Relaxed structures: CaMnSb2

Films of CaMnSb2 with (101) faces were cut to different thicknesses. Each has the bulk's composition, and bare surfaces. The in-plane lattice was held at the bulk's, and all atoms relaxed.

The (101) surface of CaMnSb2 (P4/nmm), 4.0 Å film, spin-polarized, not the ground state, relaxed in PBEsol:
8
Lattice="11.0913 0 0 0 4.2906 0 0 0 16.1597" pbc="T T F"
Sb 9.004 0 6.336
Sb 4.332 0 7.082
Mn 10.048 2.145 7.275
Ca 6.925 2.145 7.506
Ca 1.676 0 8.653
Mn 9.644 0 8.884
Sb 4.269 2.145 9.078
Sb 10.688 2.145 9.824

The (101) surface of CaMnSb2 (P4/nmm), 7.9 Å film, spin-polarized, not the ground state, relaxed in PBEsol:
16
Lattice="11.0913 0 0 0 4.2906 0 0 0 20.1163" pbc="T T F"
Sb 4.037 0 6.862
Sb 9.149 0 7.068
Ca 6.607 2.145 7.452
Ca 1.251 0 8.303
Mn 9.669 2.145 8.297
Sb 3.73 2.145 8.807
Sb 6.927 0 9.715
Mn 9.621 0 9.757
Sb 0.013 2.145 10.401
Mn 8.411 2.145 10.359
Sb 3.211 0 11.309
Mn 8.363 0 11.82
Ca 5.689 2.145 11.813
Ca 0.334 0 12.665
Sb 8.882 2.145 13.048
Sb 2.903 2.145 13.255

The (101) surface of CaMnSb2 (P4/nmm), 11.9 Å film, spin-polarized, not the ground state, relaxed in PBEsol:
24
Lattice="11.0913 0 0 0 4.2906 0 0 0 24.0728" pbc="T T F"
Sb 9.113 0 6.794
Sb 4.393 0 6.94
Mn 9.884 2.145 7.831
Ca 6.874 2.145 8.029
Ca 1.382 0 8.142
Sb 3.806 2.145 8.804
Mn 9.479 0 9.426
Sb 10.959 2.145 10.076
Sb 7.146 0 10.431
Sb 2.944 0 11.095
Mn 8.546 2.145 11.103
Ca 5.296 2.145 11.737
Ca 11.075 0 12.336
Mn 7.825 0 12.969
Sb 2.336 2.145 12.978
Sb 9.226 2.145 13.642
Sb 5.412 0 13.997
Mn 6.893 2.145 14.646
Sb 1.474 0 15.269
Ca 3.898 2.145 15.931
Ca 9.498 0 16.044
Mn 6.488 0 16.242
Sb 0.887 2.145 17.133
Sb 7.259 2.145 17.279
